Relaxed structures: CuIn2S2Se2

One point defect at a time was put into CuIn2S2Se2: S vacancy; Se-on-Cu antisite; Se vacancy. The perfect cell has 35 atoms. Its lattice was held, and the atoms relaxed.

CuIn2S2Se2 (C2), relaxed in r2SCAN:
{"group": "C2", "cell": {"a": 7.76, "b": 11.432, "c": 5.505, "beta": 134.43}, "sites": [["Cu", "2a", 0, 0.9997, 0], ["In", "2a", 0, 0.5048, 0], ["In", "2b", 0, 0.7635, 0.5], ["S", "4c", 0.2496, 0.3822, 0.9703], ["Se", "4c", 0.2046, 0.1366, 0.4637]]}

CuIn2S2Se2 (C2), relaxed in PBEsol:
{"group": "C2", "cell": {"a": 7.646, "b": 11.282, "c": 5.415, "beta": 134.37}, "sites": [["Cu", "2a", 0, 0.9995, 0], ["In", "2a", 0, 0.5048, 0], ["In", "2b", 0, 0.7636, 0.5], ["S", "4c", 0.2441, 0.3799, 0.9554], ["Se", "4c", 0.1947, 0.1389, 0.4599]]}

A neutral S vacancy in CuIn2S2Se2 (C2), 35-atom cell, relaxed in r2SCAN:
34
Lattice="-3.8318 -5.7159 7.8592 -3.8318 5.7159 7.8592 -7.7846 5.7159 -3.9356" pbc="T T T"
In -8.454 6.166 -0.076
Se -7.958 1.502 1.88
Se -7.58 7.29 2.029
In -9.737 8.773 2.003
Se -3.553 1.584 2.064
In -5.798 2.528 2.729
S -5.707 -1.356 3.791
S -9.551 4.344 3.799
Cu -3.84 -0.046 3.895
In -11.561 5.768 3.95
Cu -7.806 5.777 3.912
In -7.83 -0.086 3.965
S -2.059 -1.502 4.063
S -5.911 4.52 4.075
Se -11.773 1.588 5.592
Se -4.016 1.519 5.748
Se -7.945 7.334 5.751
In -5.744 -2.728 5.851
Se -7.474 1.606 5.897
In -9.633 3.035 5.907
Se -11.402 7.276 6.059
S -13.402 4.344 7.74
S -5.695 4.365 7.698
Cu -3.856 5.676 7.746
Cu -7.116 0.355 7.849
In -7.728 5.785 7.813
Cu -11.568 5.687 7.865
S -5.815 -1.386 7.956
S -9.745 4.355 7.997
Se -7.96 1.599 9.629
In -5.767 2.991 9.748
In -7.617 0.077 11.704
S -13.704 4.286 11.987
Se -7.431 1.549 13.828

A neutral S vacancy in CuIn2S2Se2 (C2), 35-atom cell, relaxed in PBEsol:
34
Lattice="-3.7653 -5.641 7.7336 -3.7653 5.641 7.7336 -7.6753 5.641 -3.8853" pbc="T T T"
In -8.433 6.108 -0.089
Se -7.879 1.494 1.831
Se -3.452 1.609 2.041
In -9.583 8.674 1.955
In -5.724 2.438 2.844
S -5.584 -1.363 3.664
S -9.396 4.27 3.654
Cu -3.735 -0.053 3.821
Cu -7.69 5.71 3.826
In -7.714 -0.121 3.886
In -11.397 5.689 3.881
S -2.032 -1.557 4.056
S -5.834 4.486 4.123
S -9.746 9.827 4.116
Se -11.663 1.601 5.444
Se -3.985 1.518 5.636
Se -7.87 7.264 5.633
Se -7.282 1.633 5.749
In -5.64 -2.689 5.751
In -9.491 2.995 5.78
Se -3.462 -4.085 5.888
Se -11.161 7.198 5.972
S -13.178 4.269 7.54
S -5.59 4.285 7.514
Cu -3.779 5.591 7.619
Cu -6.984 0.379 7.692
Cu -11.379 5.605 7.739
In -7.607 5.717 7.691
S -5.749 -1.387 7.876
S -9.598 4.258 7.907
Se -7.891 1.601 9.435
In -5.667 2.94 9.58
Se -11.185 1.566 9.709
In -7.487 0.09 11.5

A neutral Se-on-Cu antisite in CuIn2S2Se2 (C2), 35-atom cell, relaxed in r2SCAN:
{"group": "C2", "cell": {"a": 17.446, "b": 11.432, "c": 12.261, "beta": 134.52}, "sites": [["Cu", "4c", 0.0958, 0.4982, 0.2937], ["Cu", "4c", 0.2021, 0.0024, 0.104], ["In", "2a", 0, 0.2644, 0], ["In", "2b", 0, 0.5076, 0.5], ["In", "4c", 0.1023, 0.0113, 0.2893], ["In", "4c", 0.1047, 0.7566, 0.8079], ["In", "4c", 0.1933, 0.4962, 0.0907], ["In", "4c", 0.1983, 0.2705, 0.5868], ["S", "4c", 0.0383, 0.383, 0.3764], ["S", "4c", 0.0629, 0.8735, 0.4079], ["S", "4c", 0.1469, 0.8779, 0.1825], ["S", "4c", 0.1574, 0.3803, 0.2193], ["S", "4c", 0.2449, 0.3813, 0.9806], ["Se", "2b", 0, 0.0051, 0.5], ["Se", "4c", 0.0361, 0.6377, 0.9031], ["Se", "4c", 0.0659, 0.1372, 0.9047], ["Se", "4c", 0.138, 0.1448, 0.7051], ["Se", "4c", 0.1652, 0.64, 0.7003], ["Se", "4c", 0.2311, 0.6345, 0.4926]]}

A neutral Se-on-Cu antisite in CuIn2S2Se2 (C2), 35-atom cell, relaxed in PBEsol:
{"group": "C2", "cell": {"a": 17.203, "b": 11.282, "c": 12.07, "beta": 134.55}, "sites": [["Cu", "4c", 0.0968, 0.5028, 0.3991], ["Cu", "4c", 0.2, 0.999, 0.7967], ["In", "2a", 0, 0.4937, 0], ["In", "2b", 0, 0.7348, 0.5], ["In", "4c", 0.1026, 0.9888, 0.4127], ["In", "4c", 0.1063, 0.2448, 0.9035], ["In", "4c", 0.1944, 0.5017, 0.7979], ["In", "4c", 0.1991, 0.7311, 0.3068], ["S", "4c", 0.0362, 0.62, 0.2006], ["S", "4c", 0.0647, 0.1294, 0.2134], ["S", "4c", 0.1406, 0.124, 0.6055], ["S", "4c", 0.1618, 0.6213, 0.5985], ["S", "4c", 0.2408, 0.621, 0.0094], ["Se", "2a", 0, 0.9947, 0], ["Se", "4c", 0.0322, 0.3605, 0.6621], ["Se", "4c", 0.068, 0.8609, 0.7329], ["Se", "4c", 0.1382, 0.8478, 0.0618], ["Se", "4c", 0.1685, 0.3595, 0.1381], ["Se", "4c", 0.2276, 0.3622, 0.4625]]}

A neutral Se vacancy in CuIn2S2Se2 (C2), 35-atom cell, relaxed in r2SCAN:
34
Lattice="-3.8318 -5.7159 7.8592 -3.8318 5.7159 7.8592 -7.7846 5.7159 -3.9356" pbc="T T T"
S -5.75 4.265 -0.031
In -7.843 5.336 0.613
Se -7.888 1.593 1.826
In -9.747 8.699 1.896
In -5.665 2.927 2.095
Se -3.445 1.624 2.174
S -9.601 4.431 3.651
S -5.734 -1.346 3.813
Cu -7.721 5.785 3.837
In -7.812 0.014 3.86
Cu -3.952 0.043 3.924
S -2.167 -1.386 3.99
S -5.903 4.417 4.062
Se -4.14 1.595 5.739
Se -7.923 7.276 5.744
In -9.087 3.46 5.8
In -5.804 -2.687 5.901
Se -11.357 7.313 5.994
Se -3.639 -4.124 6.107
Se -7.676 1.394 6.054
Cu -3.867 5.375 7.384
S -5.774 4.326 7.703
S -13.408 4.425 7.741
In -3.901 0.099 7.845
Cu -11.578 5.766 7.823
S -9.705 4.455 7.933
In -7.664 5.915 7.933
S -5.899 -1.354 7.997
Cu -7.777 -0.076 7.998
Se -7.934 1.579 9.722
In -5.756 2.967 9.772
Se -11.324 1.691 9.854
In -7.67 0.105 11.832
S -13.655 4.278 11.887

A neutral Se vacancy in CuIn2S2Se2 (C2), 35-atom cell, relaxed in PBEsol:
34
Lattice="-3.7653 -5.641 7.7336 -3.7653 5.641 7.7336 -7.6753 5.641 -3.8853" pbc="T T T"
S -5.68 4.203 -0.083
In -7.744 5.257 0.687
Se -7.831 1.593 1.768
In -9.603 8.601 1.873
In -5.58 2.879 2.045
Se -3.331 1.639 2.163
S -9.464 4.326 3.503
S -5.636 -1.362 3.675
Cu -7.626 5.692 3.734
In -7.695 0.014 3.797
Cu -3.9 0.041 3.852
S -2.172 -1.396 3.987
S -5.84 4.328 4.038
Se -4.123 1.6 5.629
Se -7.868 7.188 5.621
In -8.825 3.473 5.677
In -5.719 -2.663 5.789
Se -11.128 7.246 5.894
Se -3.523 -4.045 6.024
Se -7.41 1.394 5.972
Cu -3.804 5.301 7.254
S -5.691 4.234 7.516
S -13.188 4.347 7.556
In -3.842 0.088 7.719
Cu -11.388 5.686 7.681
S -9.558 4.374 7.823
In -7.539 5.855 7.817
S -5.835 -1.363 7.905
Cu -7.675 -0.073 7.853
Se -7.872 1.576 9.554
In -5.668 2.931 9.621
Se -11.079 1.73 9.717
In -7.549 0.095 11.65
S -13.463 4.211 11.763
